Relaxed structures: Ca2H3NO6

In Ca2H3NO6, every N atom was replaced by P or As. Each began in the structure of Ca2H3NO6, and the atoms and the lattice relaxed within its symmetry.

Ca2H3NO6 (P-62m), relaxed in r2SCAN+D3(BJ)-ATM (our DFT code):
{"group": "P-62m", "cell": {"a": 6.302, "c": 3.325}, "sites": [["Ca", "2d", "1/3", "2/3", 0.5], ["H", "3f", 0, 0.3052, 0], ["N", "1b", 0, 0, 0.5], ["O", "3f", 0, 0.4578, 0], ["O", "3g", 0, 0.8017, 0.5]]}

Ca2H3PO6 (P-62m), unstable to distortion according to a learned potential, relaxed in PBEsol (VASP):
{"group": "P-62m", "cell": {"a": 6.475, "c": 3.383}, "sites": [["Ca", "2d", "1/3", "2/3", 0.5], ["H", "3f", 0, 0.301, 0], ["O", "3f", 0, 0.4516, 0], ["O", "3g", 0, 0.7706, 0.5], ["P", "1b", 0, 0, 0.5]]}

Ca2H3PO6 (P-62m), unstable to distortion according to a learned potential, relaxed in r2SCAN+D3(BJ)-ATM (our DFT code):
{"group": "P-62m", "cell": {"a": 6.476, "c": 3.4}, "sites": [["Ca", "2d", "1/3", "2/3", 0.5], ["H", "3f", 0, 0.3036, 0], ["O", "3f", 0, 0.4516, 0], ["O", "3g", 0, 0.7724, 0.5], ["P", "1b", 0, 0, 0.5]]}

Ca2H3AsO6 (P-62m), unstable to distortion according to a learned potential, relaxed in PBEsol (VASP) (doubtful: two programs disagree under PBEsol):
{"group": "P-62m", "cell": {"a": 6.582, "c": 3.419}, "sites": [["As", "1b", 0, 0, 0.5], ["Ca", "2d", "1/3", "2/3", 0.5], ["H", "3f", 0, 0.3007, 0], ["O", "3f", 0, 0.4489, 0], ["O", "3g", 0, 0.7486, 0.5]]}

Ca2H3AsO6 (P-62m), unstable to distortion according to a learned potential, relaxed in r2SCAN+D3(BJ)-ATM (our DFT code):
{"group": "P-62m", "cell": {"a": 6.577, "c": 3.435}, "sites": [["As", "1b", 0, 0, 0.5], ["Ca", "2d", "1/3", "2/3", 0.5], ["H", "3f", 0, 0.303, 0], ["O", "3f", 0, 0.4486, 0], ["O", "3g", 0, 0.7529, 0.5]]}
